Computed properties of Pd4BiAs3 (Imm2)

The starting structure is a calculated one, made by putting other elements into a structure from the Materials Project or the Crystallography Open Database and relaxing it with the learned potential PET-OMat.

How was it computed?
Our DFT code relaxed the cell in r2SCAN, with our DFT code's soft PAW datasets, plane waves to 500 eV, Gaussian smearing of 0.1 eV. That geometry also served for the hybrid HSE06 (our DFT code). A copy was also relaxed with PBEsol (our DFT code).

Computing times, on virtual CPUs of a shared AMD EPYC server
Method | k-points | One run
r2SCAN (our DFT code) | 10×10×10 | 2.2 min on 2 CPUs
r2SCAN (VASP) | 10×10×10 | not given
PBEsol (our DFT code) | 10×10×10 | 2.7 min on 1 CPU
r2SCAN+SOC (our DFT code) | 10×10×10 | 2 min on 6 CPUs
HSE06 (our DFT code) | 10×10×10 | 2 min on 16 CPUs
One run is the wall time to compute the 8-atom cell from scratch, at fixed geometry with those k-points, plus any analysis of its bands, orbitals and charges, which differs between methods.

HSE06 tends to make a metal's bands too wide and its moments too large, so a GGA is often nearer to measurement. The density of states is a broadened average over interpolated bands, and can be 20% or more from the value at the Fermi level itself.

What does the calculation predict?
Formation energy (eV/atom): r2SCAN gives −0.318, PBEsol gives −0.347
Volume per atom (Å³): r2SCAN gives 18.47, PBEsol gives 17.99
Bulk modulus (GPa): PBEsol gives 132
Density of states at E_F (states/eV per atom): r2SCAN gives 0.42, HSE06 gives 0.34, PBEsol gives 0.40
Shear modulus (GPa): PBEsol gives 32
Debye temperature from elasticity (K): PBEsol gives 230

It has no band gap in r2SCAN, and the states at the Fermi level are mainly As p and Pd d. It has none in HSE06 either.

What is known of its stability?
At 0 K, PBEsol finds no imaginary vibration at the zone centre.

Where are the atoms?
{"space_group": "Imm2 (No. 44)", "abc_angstrom": [3.882, 12.013, 6.337], "angles": [90, 90, 90], "sites": [["As", "2b", 0, 0.5, 0.3848], ["As", "4d", 0, 0.2869, 0.7388], ["Pd", "4d", 0, 0.1238, 0.0047], ["Pd", "4d", 0, 0.3483, 0.1253], ["Bi", "2a", 0, 0, 0.4231]]}